Relaxed structures: BiSBr

In BiSBr, every Br atom was replaced by Cl or I. Each began in the structure of BiSBr, and the atoms and the lattice relaxed within its symmetry.

BiSBr (P21/m), relaxed in optB88-vdW (Quantum ESPRESSO):
{"group": "P2_1/m", "cell": {"a": 6.125, "b": 4.105, "c": 7.342, "beta": 91.24}, "sites": [["Bi", "2e", 0.0248, 0.75, 0.2223], ["Br", "2e", 0.2799, 0.75, 0.604], ["S", "2e", 0.2547, 0.25, 0.0659]]}

BiSBr (P21/m), relaxed in r2SCAN+rVV10 (VASP):
{"group": "P2_1/m", "cell": {"a": 6.114, "b": 4.074, "c": 7.3, "beta": 91.0}, "sites": [["Bi", "2e", 0.0249, 0.75, 0.2217], ["Br", "2e", 0.2771, 0.75, 0.6063], ["S", "2e", 0.2513, 0.25, 0.0631]]}

BiSBr (P21/m), relaxed in vdW-DF-C09 (SIESTA):
{"group": "P2_1/m", "cell": {"a": 5.899, "b": 4.089, "c": 7.317, "beta": 91.11}, "sites": [["Bi", "2e", 0.0323, 0.75, 0.2237], ["Br", "2e", 0.286, 0.75, 0.606], ["S", "2e", 0.2697, 0.25, 0.061]]}

BiSCl (P21/m), relaxed in HSE06+D3 (VASP):
{"group": "P2_1/m", "cell": {"a": 5.959, "b": 4.049, "c": 7.246, "beta": 90.68}, "sites": [["Bi", "2e", 0.0206, 0.75, 0.2228], ["Cl", "2e", 0.2562, 0.75, 0.6104], ["S", "2e", 0.2522, 0.25, 0.0616]]}

BiSCl (P21/m), relaxed in rVV10 (our DFT code):
{"group": "P2_1/m", "cell": {"a": 5.805, "b": 4.092, "c": 7.224, "beta": 90.69}, "sites": [["Bi", "2e", 0.0177, 0.75, 0.2283], ["Cl", "2e", 0.2758, 0.75, 0.5937], ["S", "2e", 0.2687, 0.25, 0.0734]]}

BiSCl (P21/m), relaxed in r2SCAN+D3(BJ) (our DFT code):
{"group": "P2_1/m", "cell": {"a": 5.896, "b": 4.041, "c": 7.166, "beta": 90.51}, "sites": [["Bi", "2e", 0.0204, 0.75, 0.2261], ["Cl", "2e", 0.2668, 0.75, 0.6045], ["S", "2e", 0.2583, 0.25, 0.065]]}

BiSCl (P21/m), relaxed in r2SCAN+rVV10 (VASP):
{"group": "P2_1/m", "cell": {"a": 5.91, "b": 4.03, "c": 7.116, "beta": 90.45}, "sites": [["Bi", "2e", 0.0179, 0.75, 0.2279], ["Cl", "2e", 0.2685, 0.75, 0.599], ["S", "2e", 0.2596, 0.25, 0.0691]]}

BiSCl (P21/m), relaxed in SCAN+rVV10 (VASP):
{"group": "P2_1/m", "cell": {"a": 5.925, "b": 4.02, "c": 7.095, "beta": 90.78}, "sites": [["Bi", "2e", 0.0163, 0.75, 0.229], ["Cl", "2e", 0.272, 0.75, 0.5965], ["S", "2e", 0.2587, 0.25, 0.073]]}

BiSCl (P21/m), relaxed in vdW-DF-C09 (SIESTA):
{"group": "P2_1/m", "cell": {"a": 5.7, "b": 4.051, "c": 7.144, "beta": 90.63}, "sites": [["Bi", "2e", 0.0209, 0.75, 0.2301], ["Cl", "2e", 0.2796, 0.75, 0.5966], ["S", "2e", 0.277, 0.25, 0.0702]]}

BiSI (P21/m), relaxed in HSE06+D3 (VASP):
{"group": "P2_1/m", "cell": {"a": 6.874, "b": 4.169, "c": 7.452, "beta": 93.93}, "sites": [["Bi", "2e", 0.0128, 0.75, 0.2166], ["I", "2e", 0.2801, 0.75, 0.6165], ["S", "2e", 0.2147, 0.25, 0.0815]]}

BiSI (P21/m), relaxed in rVV10 (our DFT code):
{"group": "P2_1/m", "cell": {"a": 6.624, "b": 4.212, "c": 7.548, "beta": 94.02}, "sites": [["Bi", "2e", 0.0231, 0.75, 0.2185], ["I", "2e", 0.2921, 0.75, 0.6148], ["S", "2e", 0.2349, 0.25, 0.0782]]}

BiSI (P21/m), relaxed in r2SCAN+D3(BJ) (our DFT code):
{"group": "P2_1/m", "cell": {"a": 6.794, "b": 4.165, "c": 7.427, "beta": 93.91}, "sites": [["Bi", "2e", 0.0158, 0.75, 0.2183], ["I", "2e", 0.2851, 0.75, 0.6153], ["S", "2e", 0.221, 0.25, 0.0813]]}

BiSI (P21/m), relaxed in optB88-vdW (Quantum ESPRESSO):
{"group": "P2_1/m", "cell": {"a": 6.734, "b": 4.186, "c": 7.483, "beta": 94.0}, "sites": [["Bi", "2e", 0.0204, 0.75, 0.2189], ["I", "2e", 0.2876, 0.75, 0.6149], ["S", "2e", 0.2289, 0.25, 0.0797]]}

BiSI (P21/m), relaxed in r2SCAN+rVV10 (VASP):
{"group": "P2_1/m", "cell": {"a": 6.811, "b": 4.158, "c": 7.399, "beta": 94.07}, "sites": [["Bi", "2e", 0.0159, 0.75, 0.2194], ["I", "2e", 0.2856, 0.75, 0.6146], ["S", "2e", 0.2218, 0.25, 0.0831]]}

BiSI (P21/m), relaxed in SCAN+rVV10 (VASP):
{"group": "P2_1/m", "cell": {"a": 6.87, "b": 4.147, "c": 7.366, "beta": 94.41}, "sites": [["Bi", "2e", 0.0143, 0.75, 0.2212], ["I", "2e", 0.2866, 0.75, 0.6137], ["S", "2e", 0.2196, 0.25, 0.0865]]}

BiSI (P21/m), relaxed in vdW-DF-C09 (SIESTA):
{"group": "P2_1/m", "cell": {"a": 6.416, "b": 4.161, "c": 7.478, "beta": 93.05}, "sites": [["Bi", "2e", 0.0327, 0.75, 0.2189], ["I", "2e", 0.2911, 0.75, 0.6143], ["S", "2e", 0.2483, 0.25, 0.0684]]}

BiSI (P21/m), held on the lattice of BiSBr, relaxed in HSE06+D3 (VASP):
{"group": "P2_1/m", "cell": {"a": 6.184, "b": 4.093, "c": 7.376, "beta": 90.9}, "sites": [["Bi", "2e", 0.0355, 0.75, 0.2137], ["I", "2e", 0.2904, 0.75, 0.6137], ["S", "2e", 0.2484, 0.25, 0.0548]]}

BiSI (P21/m), held on the lattice of BiSBr, relaxed in rVV10 (our DFT code):
{"group": "P2_1/m", "cell": {"a": 6.024, "b": 4.136, "c": 7.401, "beta": 91.28}, "sites": [["Bi", "2e", 0.053, 0.75, 0.2151], ["I", "2e", 0.2961, 0.75, 0.6177], ["S", "2e", 0.268, 0.25, 0.049]]}

BiSI (P21/m), held on the lattice of BiSBr, relaxed in r2SCAN+D3(BJ) (our DFT code):
{"group": "P2_1/m", "cell": {"a": 6.09, "b": 4.083, "c": 7.345, "beta": 90.96}, "sites": [["Bi", "2e", 0.0463, 0.75, 0.2145], ["I", "2e", 0.2916, 0.75, 0.6169], ["S", "2e", 0.257, 0.25, 0.0494]]}

BiSI (P21/m), held on the lattice of BiSBr, relaxed in r2SCAN+rVV10 (VASP):
{"group": "P2_1/m", "cell": {"a": 6.11, "b": 4.074, "c": 7.304, "beta": 91.03}, "sites": [["Bi", "2e", 0.0463, 0.75, 0.2157], ["I", "2e", 0.2922, 0.75, 0.6161], ["S", "2e", 0.2588, 0.25, 0.0509]]}

BiSI (P21/m), held on the lattice of BiSBr, relaxed in SCAN+rVV10 (VASP):
{"group": "P2_1/m", "cell": {"a": 6.077, "b": 4.067, "c": 7.306, "beta": 91.24}, "sites": [["Bi", "2e", 0.0482, 0.75, 0.2155], ["I", "2e", 0.2926, 0.75, 0.6163], ["S", "2e", 0.261, 0.25, 0.0502]]}

BiSI (P21/m), held on the lattice of BiSBr, relaxed in vdW-DF-C09 (SIESTA):
{"group": "P2_1/m", "cell": {"a": 5.9, "b": 4.089, "c": 7.316, "beta": 91.11}, "sites": [["Bi", "2e", 0.0597, 0.75, 0.2164], ["I", "2e", 0.2969, 0.75, 0.6198], ["S", "2e", 0.2772, 0.25, 0.0442]]}
